Relaxed structures: CdSO4

In CdSO4, every Cd atom was replaced by Ca, Hg or Pb. Each began in the structure of CdSO4, and the atoms and the lattice relaxed within its symmetry.

CaSO4 (Pmn21), relaxed in PBE (doubtful):
{"group": "Pmn2_1", "cell": {"a": 6.823, "b": 4.926, "c": 4.91}, "sites": [["Ca", "2a", 0, 0.881, 0.2668], ["O", "2a", 0, 0.3003, 0.0301], ["O", "2a", 0, 0.6168, 0.6551], ["O", "4b", 0.1754, 0.1834, 0.6078], ["S", "2a", 0, 0.3254, 0.728]]}

HgSO4 (Pmn21), held on the lattice of CdSO4, relaxed in PBE:
{"group": "Pmn2_1", "cell": {"a": 6.571, "b": 4.87, "c": 4.898}, "sites": [["Hg", "2a", 0, 0.8167, 0.2456], ["O", "2a", 0, 0.2841, 0.0354], ["O", "2a", 0, 0.6226, 0.6797], ["O", "4b", 0.1792, 0.1832, 0.6], ["S", "2a", 0, 0.3216, 0.7349]]}
